Relaxed structures: KYO2

In KYO2, every Y atom was replaced by Al or La. Each began in the structure of KYO2, and the atoms and the lattice relaxed within its symmetry.

KYO2 (P63/mmc), relaxed in r2SCAN (VASP):
{"group": "P6_3/mmc", "cell": {"a": 3.452, "c": 12.432}, "sites": [["K", "2c", "1/3", "2/3", 0.25], ["O", "4f", "1/3", "2/3", 0.593], ["Y", "2a", 0, 0, 0]]}

KAlO2 (P63/mmc), relaxed in r2SCAN (VASP):
{"group": "P6_3/mmc", "cell": {"a": 2.933, "c": 11.961}, "sites": [["Al", "2a", 0, 0, 0], ["K", "2c", "1/3", "2/3", 0.25], ["O", "4f", "1/3", "2/3", 0.5822]]}

KAlO2 (P63/mmc), relaxed in PBEsol (Quantum ESPRESSO):
{"group": "P6_3/mmc", "cell": {"a": 2.939, "c": 11.873}, "sites": [["Al", "2a", 0, 0, 0], ["K", "2c", "1/3", "2/3", 0.25], ["O", "4f", "1/3", "2/3", 0.5834]]}

KLaO2 (P63/mmc), relaxed in r2SCAN (VASP):
{"group": "P6_3/mmc", "cell": {"a": 3.703, "c": 12.556}, "sites": [["K", "2c", "1/3", "2/3", 0.25], ["La", "2a", 0, 0, 0], ["O", "4f", "1/3", "2/3", 0.596]]}

KLaO2 (P63/mmc), relaxed in PBEsol (Quantum ESPRESSO):
{"group": "P6_3/mmc", "cell": {"a": 3.681, "c": 12.442}, "sites": [["K", "2c", "1/3", "2/3", 0.25], ["La", "2a", 0, 0, 0], ["O", "4f", "1/3", "2/3", 0.596]]}

KLaO2 (P63/mmc), held on the lattice of KYO2, relaxed in r2SCAN (VASP):
{"group": "P6_3/mmc", "cell": {"a": 3.452, "c": 12.432}, "sites": [["K", "2c", "1/3", "2/3", 0.25], ["La", "2a", 0, 0, 0], ["O", "4f", "1/3", "2/3", 0.604]]}

KLaO2 (P63/mmc), held on the lattice of KYO2, relaxed in PBEsol (Quantum ESPRESSO):
{"group": "P6_3/mmc", "cell": {"a": 3.43, "c": 12.317}, "sites": [["K", "2c", "1/3", "2/3", 0.25], ["La", "2a", 0, 0, 0], ["O", "4f", "1/3", "2/3", 0.6046]]}
